Relaxed structures: Ta4AlC3

The amount of Pd in Ta4AlC3 was varied, by putting it in place of one Ta atom (6-fold site) in cells of 64 and 16 atoms. In each cell the atoms and the lattice relaxed.

Ta4AlC3 (P63/mmc), relaxed in AM05 (Quantum ESPRESSO):
{"group": "P6_3/mmc", "cell": {"a": 3.108, "c": 24.06}, "sites": [["Al", "2c", "1/3", "2/3", 0.25], ["C", "2a", 0, 0, 0], ["C", "4f", "1/3", "2/3", 0.608], ["Ta", "4e", 0, 0, 0.1573], ["Ta", "4f", "1/3", "2/3", 0.0551]]}

Ta4AlC3 (P63/mmc), relaxed in TPSS (VASP):
{"group": "P6_3/mmc", "cell": {"a": 3.13, "c": 24.185}, "sites": [["Al", "2c", "1/3", "2/3", 0.25], ["C", "2a", 0, 0, 0], ["C", "4f", "1/3", "2/3", 0.6082], ["Ta", "4e", 0, 0, 0.158], ["Ta", "4f", "1/3", "2/3", 0.0553]]}

Pd substituting for Ta (6-fold site) in Ta4AlC3 (P63/mmc), 3.12% Pd, relaxed in r2SCAN (our DFT code):
{"group": "P3m1", "cell": {"a": 6.246, "c": 24.218}, "sites": [["Al", "1a", 0, 0, 0.2502], ["Al", "1c", "2/3", "1/3", 0.7498], ["Al", "3d", 0.1672, 0.3344, 0.7499], ["Al", "3d", 0.5037, 0.0074, 0.2504], ["C", "1a", 0, 0, 0.608], ["C", "1a", 0, 0, 0.8921], ["C", "1b", "1/3", "2/3", 0.0005], ["C", "1b", "1/3", "2/3", 0.5003], ["C", "1c", "2/3", "1/3", 0.1076], ["C", "1c", "2/3", "1/3", 0.3925], ["C", "3d", 0, 0.5, 0.6079], ["C", "3d", 0.0012, 0.5006, 0.8917], ["C", "3d", 0.1672, 0.3345, 0.3925], ["C", "3d", 0.172, 0.3441, 0.1105], ["C", "3d", 0.3332, 0.1666, 0.5003], ["C", "3d", 0.3441, 0.172, 0.998], ["Pd", "1a", 0, 0, 0.051], ["Ta", "1a", 0, 0, 0.4449], ["Ta", "1b", "1/3", "2/3", 0.1619], ["Ta", "1b", "1/3", "2/3", 0.3425], ["Ta", "1b", "1/3", "2/3", 0.6573], ["Ta", "1b", "1/3", "2/3", 0.8421], ["Ta", "1c", "2/3", "1/3", 0.5555], ["Ta", "1c", "2/3", "1/3", 0.9415], ["Ta", "3d", 0.166, 0.3321, 0.9453], ["Ta", "3d", 0.1665, 0.3329, 0.5554], ["Ta", "3d", 0.332, 0.166, 0.8416], ["Ta", "3d", 0.3324, 0.1662, 0.1574], ["Ta", "3d", 0.3331, 0.1665, 0.6575], ["Ta", "3d", 0.3334, 0.1667, 0.3433], ["Ta", "3d", 0.5002, 0.0003, 0.445], ["Ta", "3d", 0.5012, 0.0024, 0.0543]]}

Pd substituting for Ta (6-fold site) in Ta4AlC3 (P63/mmc), 3.12% Pd, relaxed in PBEsol (our DFT code):
{"group": "P3m1", "cell": {"a": 6.217, "c": 24.114}, "sites": [["Al", "1a", 0, 0, 0.2503], ["Al", "1c", "2/3", "1/3", 0.7498], ["Al", "3d", 0.1671, 0.3342, 0.7499], ["Al", "3d", 0.5026, 0.0052, 0.2504], ["C", "1a", 0, 0, 0.608], ["C", "1a", 0, 0, 0.892], ["C", "1b", "1/3", "2/3", 0.0004], ["C", "1b", "1/3", "2/3", 0.5002], ["C", "1c", "2/3", "1/3", 0.1078], ["C", "1c", "2/3", "1/3", 0.3924], ["C", "3d", 0.0007, 0.5003, 0.8917], ["C", "3d", 0.1671, 0.3342, 0.3924], ["C", "3d", 0.1706, 0.3413, 0.11], ["C", "3d", 0.3333, 0.1666, 0.5003], ["C", "3d", 0.3425, 0.1712, 0.9983], ["C", "3d", 0.5, 0, 0.608], ["Pd", "1a", 0, 0, 0.0504], ["Ta", "1a", 0, 0, 0.445], ["Ta", "1b", "1/3", "2/3", 0.1612], ["Ta", "1b", "1/3", "2/3", 0.3429], ["Ta", "1b", "1/3", "2/3", 0.6572], ["Ta", "1b", "1/3", "2/3", 0.8424], ["Ta", "1c", "2/3", "1/3", 0.5554], ["Ta", "1c", "2/3", "1/3", 0.942], ["Ta", "3d", 0.1663, 0.3327, 0.9452], ["Ta", "3d", 0.1665, 0.333, 0.5553], ["Ta", "3d", 0.3322, 0.1661, 0.8418], ["Ta", "3d", 0.3328, 0.1664, 0.1574], ["Ta", "3d", 0.3331, 0.1666, 0.6573], ["Ta", "3d", 0.3334, 0.1667, 0.3433], ["Ta", "3d", 0.5001, 0.0003, 0.4451], ["Ta", "3d", 0.5011, 0.0022, 0.0543]]}

Pd substituting for Ta (6-fold site) in Ta4AlC3 (P63/mmc), 3.12% Pd, relaxed in HSE06 (our DFT code):
{"group": "P3m1", "cell": {"a": 6.231, "c": 24.178}, "sites": [["Al", "1a", 0, 0, 0.2503], ["Al", "1c", "2/3", "1/3", 0.7497], ["Al", "3d", 0.167, 0.3341, 0.7499], ["Al", "3d", 0.5036, 0.0072, 0.2505], ["C", "1a", 0, 0, 0.6078], ["C", "1a", 0, 0, 0.8922], ["C", "1b", "1/3", "2/3", 0.0005], ["C", "1b", "1/3", "2/3", 0.5004], ["C", "1c", "2/3", "1/3", 0.1074], ["C", "1c", "2/3", "1/3", 0.3928], ["C", "3d", 0.0011, 0.5006, 0.8918], ["C", "3d", 0.1672, 0.3345, 0.3928], ["C", "3d", 0.172, 0.3439, 0.1105], ["C", "3d", 0.3333, 0.1666, 0.5004], ["C", "3d", 0.3443, 0.1722, 0.998], ["C", "3d", 0.5, 0, 0.6078], ["Pd", "1a", 0, 0, 0.0498], ["Ta", "1a", 0, 0, 0.4449], ["Ta", "1b", "1/3", "2/3", 0.1614], ["Ta", "1b", "1/3", "2/3", 0.343], ["Ta", "1b", "1/3", "2/3", 0.657], ["Ta", "1b", "1/3", "2/3", 0.8424], ["Ta", "1c", "2/3", "1/3", 0.5556], ["Ta", "1c", "2/3", "1/3", 0.9414], ["Ta", "3d", 0.166, 0.3321, 0.9452], ["Ta", "3d", 0.1665, 0.333, 0.5554], ["Ta", "3d", 0.332, 0.166, 0.8418], ["Ta", "3d", 0.3321, 0.1661, 0.157], ["Ta", "3d", 0.3331, 0.1665, 0.6572], ["Ta", "3d", 0.3334, 0.1667, 0.3437], ["Ta", "3d", 0.5001, 0.0003, 0.4451], ["Ta", "3d", 0.5015, 0.0029, 0.0541]]}

Pd substituting for Ta (6-fold site) in Ta4AlC3 (P63/mmc), 12.5% Pd, relaxed in r2SCAN (our DFT code):
16
Lattice="3.1384 0 0 -1.5692 2.7179 0 0 0 24.0103" pbc="T T T"
Pd 0 1.812 1.327
C 1.569 0.906 2.693
Ta 0 0 3.733
Al 0 1.812 5.965
Ta 0 0 8.206
C 1.569 0.906 9.397
Ta 0 1.812 10.664
C 0 0 11.997
Ta 1.569 0.906 13.33
C 0 1.812 14.597
Ta 0 0 15.787
Al 1.569 0.906 18.022
Ta 0 0 20.233
C 0 1.812 21.434
Ta 1.569 0.906 22.77
C 0 0 23.933

Pd substituting for Ta (6-fold site) in Ta4AlC3 (P63/mmc), 12.5% Pd, relaxed in PBEsol (our DFT code):
16
Lattice="3.125 0 0 -1.5625 2.7063 0 0 0 23.8236" pbc="T T T"
Pd 0 1.804 1.308
C 1.563 0.902 2.63
Ta 0 0 3.685
Al 0 1.804 5.895
Ta 0 0 8.13
C 1.563 0.902 9.309
Ta 0 1.804 10.576
C 0 0 11.899
Ta 1.563 0.902 13.223
C 0 1.804 14.49
Ta 0 0 15.668
Al 1.563 0.902 17.896
Ta 0 0 20.102
C 0 1.804 21.293
Ta 1.563 0.902 22.605
C 0 0 23.792

Pd substituting for Ta (6-fold site) in Ta4AlC3 (P63/mmc), 12.5% Pd, relaxed in AM05 (Quantum ESPRESSO):
16
Lattice="3.1219 0 0 -1.561 2.7037 0 0 0 23.8364" pbc="T T T"
Pd 0 1.802 1.307
C 1.561 0.901 2.631
Ta 0 0 3.688
Al 0 1.802 5.9
Ta 0 0 8.137
C 1.561 0.901 9.317
Ta 0 1.802 10.583
C 0 0 11.906
Ta 1.561 0.901 13.229
C 0 1.802 14.496
Ta 0 0 15.675
Al 1.561 0.901 17.905
Ta 0 0 20.113
C 0 1.802 21.304
Ta 1.561 0.901 22.614
C 0 0 23.803

Pd substituting for Ta (6-fold site) in Ta4AlC3 (P63/mmc), 12.5% Pd, relaxed in TPSS (VASP):
16
Lattice="3.1433 0 0 -1.5716 2.7222 0 0 0 24.0264" pbc="T T T"
Pd 0 1.815 1.324
C 1.572 0.907 2.686
Ta 0 0 3.746
Al 0 1.815 5.965
Ta 0 0 8.2
C 1.572 0.907 9.396
Ta 0 1.815 10.668
C 0 0 12.004
Ta 1.572 0.907 13.34
C 0 1.815 14.612
Ta 0 0 15.806
Al 1.572 0.907 18.037
Ta 0 0 20.245
C 0 1.815 21.452
Ta 1.572 0.907 22.778
C 0 0 23.964

Pd substituting for Ta (6-fold site) in Ta4AlC3 (P63/mmc), 12.5% Pd, relaxed in HSE06 (our DFT code):
16
Lattice="3.1313 0 0 -1.5657 2.7118 0 0 0 23.94" pbc="T T T"
Pd 0 1.808 1.325
C 1.566 0.904 2.672
Ta 0 0 3.708
Al 0 1.808 5.938
Ta 0 0 8.183
C 1.566 0.904 9.368
Ta 0 1.808 10.63
C 0 0 11.958
Ta 1.566 0.904 13.287
C 0 1.808 14.549
Ta 0 0 15.732
Al 1.566 0.904 17.972
Ta 0 0 20.189
C 0 1.808 21.386
Ta 1.566 0.904 22.715
C 0 0 23.879
